Relaxed structures: La6AlTe2

Films of La6AlTe2 with (10-10) faces were cut to different thicknesses. Each has the bulk's composition, and bare surfaces. Indices refer to the conventional cell of the ordered crystal (P-62m). The in-plane lattice was held at the bulk's, and all atoms relaxed.

La6AlTe2 (P-62m), relaxed in PBEsol:
{"group": "P-62m", "cell": {"a": 8.602, "c": 4.306}, "sites": [["Al", "1a", 0, 0, 0], ["La", "3f", 0, 0.4248, 0], ["La", "3g", 0, 0.7485, 0.5], ["Te", "2d", "1/3", "2/3", 0.5]]}

La6AlTe2 (P-62m), relaxed in r2SCAN+D3(BJ)-ATM:
{"group": "P-62m", "cell": {"a": 8.697, "c": 4.398}, "sites": [["Al", "1a", 0, 0, 0], ["La", "3f", 0, 0.4228, 0], ["La", "3g", 0, 0.7515, 0.5], ["Te", "2d", "1/3", "2/3", 0.5]]}

The (10-10) surface of La6AlTe2 (P-62m), 7.5 Å film, relaxed in r2SCAN:
9
Lattice="4.4239 0 0 0 8.7438 0 0 0 19.3285" pbc="T T F"
La 0 2.355 6.811
Te 2.212 8.694 7.199
La 2.212 5.5 7.667
La 2.212 2.304 9.664
Al 0 4.566 9.664
La 0 8.123 9.664
La 2.212 5.5 11.662
Te 2.212 8.694 12.13
La 0 2.355 12.517

The (10-10) surface of La6AlTe2 (P-62m), 7.5 Å film, relaxed in PBEsol:
9
Lattice="4.3059 0 0 0 8.6025 0 0 0 19.3285" pbc="T T F"
La 0 2.356 6.846
Te 2.153 8.563 7.204
La 2.153 5.422 7.699
La 2.153 2.204 9.664
Al 0 4.423 9.664
La 0 8.005 9.664
La 2.153 5.422 11.629
Te 2.153 8.563 12.125
La 0 2.356 12.483

The (10-10) surface of La6AlTe2 (P-62m), 7.5 Å film, relaxed in r2SCAN+D3(BJ)-ATM:
9
Lattice="4.3971 0 0 0 8.6979 0 0 0 19.3285" pbc="T T F"
La 0 2.356 6.809
Te 2.199 8.647 7.192
La 2.199 5.469 7.666
La 2.199 2.277 9.664
Al 0 4.534 9.664
La 0 8.084 9.664
La 2.199 5.469 11.662
Te 2.199 8.647 12.137
La 0 2.356 12.519

The (10-10) surface of La6AlTe2 (P-62m), 14.9 Å film, relaxed in r2SCAN:
18
Lattice="4.4239 0 0 0 8.7438 0 0 0 26.7787" pbc="T T F"
La 0 2.446 6.846
La 2.212 5.573 7.173
Te 2.212 0.075 7.422
Al 0 4.69 9.14
La 0 7.933 9.693
La 2.212 2.463 9.821
La 2.212 5.228 11.369
Te 2.212 8.593 12.121
La 0 2.346 12.911
La 0 6.718 13.867
Te 2.212 4.221 14.658
La 2.212 0.856 15.409
La 2.212 6.835 16.958
La 0 3.561 17.085
Al 0 0.319 17.639
Te 2.212 4.447 19.357
La 2.212 1.201 19.606
La 0 6.818 19.932

The (10-10) surface of La6AlTe2 (P-62m), 14.9 Å film, relaxed in PBEsol:
18
Lattice="4.3059 0 0 0 8.6025 0 0 0 26.7787" pbc="T T F"
La 0 2.48 6.914
La 2.153 5.525 7.291
Te 2.153 0.129 7.448
Al 0 4.586 9.258
La 0 7.836 9.71
La 2.153 2.365 9.895
La 2.153 5.126 11.456
Te 2.153 8.417 12.136
La 0 2.247 12.952
La 0 6.548 13.827
Te 2.153 4.116 14.643
La 2.153 0.825 15.323
La 2.153 6.667 16.884
La 0 3.535 17.068
Al 0 0.285 17.521
Te 2.153 4.43 19.331
La 2.153 1.223 19.488
La 0 6.781 19.865

The (10-10) surface of La6AlTe2 (P-62m), 14.9 Å film, relaxed in r2SCAN+D3(BJ)-ATM:
18
Lattice="4.3971 0 0 0 8.6979 0 0 0 26.7787" pbc="T T F"
La 0 2.453 6.856
La 2.199 5.549 7.179
Te 2.199 0.086 7.436
Al 0 4.666 9.156
La 0 7.893 9.706
La 2.199 2.447 9.847
La 2.199 5.19 11.383
Te 2.199 8.538 12.126
La 0 2.318 12.922
La 0 6.667 13.857
Te 2.199 4.19 14.652
La 2.199 0.841 15.396
La 2.199 6.796 16.932
La 0 3.544 17.073
Al 0 0.318 17.622
Te 2.199 4.435 19.343
La 2.199 1.2 19.599
La 0 6.802 19.922

The (10-10) surface of La6AlTe2 (P-62m), 22.4 Å film, relaxed in r2SCAN:
27
Lattice="4.4239 0 0 0 8.7438 0 0 0 34.2289" pbc="T T F"
La 0 2.454 6.789
La 2.212 5.576 7.135
Te 2.212 0.082 7.349
Al 0 4.679 9.093
La 0 7.936 9.615
La 2.212 2.454 9.766
La 2.212 5.226 11.311
Te 2.212 8.573 12.055
La 0 2.407 12.873
La 0 6.843 13.951
Te 2.212 4.368 14.619
La 2.212 1.06 15.184
Al 0 0.088 17.114
La 0 3.633 17.114
La 2.212 6.629 17.114
La 2.212 1.06 19.045
Te 2.212 4.368 19.61
La 0 6.843 20.278
La 0 2.407 21.356
Te 2.212 8.573 22.174
La 2.212 5.226 22.918
La 2.212 2.454 24.463
La 0 7.936 24.614
Al 0 4.679 25.136
Te 2.212 0.082 26.88
La 2.212 5.576 27.094
La 0 2.454 27.44

The (10-10) surface of La6AlTe2 (P-62m), 22.4 Å film, relaxed in PBEsol:
27
Lattice="4.3059 0 0 0 8.6025 0 0 0 34.2289" pbc="T T F"
La 0 2.537 6.903
La 2.153 5.574 7.319
Te 2.153 0.179 7.415
Al 0 4.621 9.271
La 0 7.894 9.687
La 2.153 2.4 9.876
La 2.153 5.177 11.459
Te 2.153 8.443 12.121
La 0 2.323 12.934
La 0 6.654 13.945
Te 2.153 4.215 14.64
La 2.153 0.974 15.209
La 0 3.526 17.114
La 2.153 6.37 17.114
Al 0 8.558 17.114
La 2.153 0.974 19.02
Te 2.153 4.215 19.588
La 0 6.654 20.284
La 0 2.323 21.295
Te 2.153 8.443 22.108
La 2.153 5.177 22.77
La 2.153 2.4 24.353
La 0 7.894 24.542
Al 0 4.621 24.958
Te 2.153 0.179 26.814
La 2.153 5.574 26.909
La 0 2.537 27.326

The (10-10) surface of La6AlTe2 (P-62m), 22.4 Å film, relaxed in r2SCAN+D3(BJ)-ATM:
27
Lattice="4.3971 0 0 0 8.6979 0 0 0 34.2289" pbc="T T F"
La 0 2.469 6.817
La 2.199 5.557 7.163
Te 2.199 0.098 7.379
Al 0 4.661 9.131
La 0 7.901 9.645
La 2.199 2.442 9.809
La 2.199 5.193 11.344
Te 2.199 8.524 12.076
La 0 2.382 12.899
La 0 6.797 13.962
Te 2.199 4.336 14.63
La 2.199 1.045 15.19
Al 0 0.077 17.114
La 0 3.607 17.114
La 2.199 6.58 17.114
La 2.199 1.045 19.039
Te 2.199 4.336 19.599
La 0 6.797 20.267
La 0 2.382 21.33
Te 2.199 8.524 22.153
La 2.199 5.193 22.885
La 2.199 2.442 24.42
La 0 7.901 24.584
Al 0 4.661 25.098
Te 2.199 0.098 26.85
La 2.199 5.557 27.066
La 0 2.469 27.412
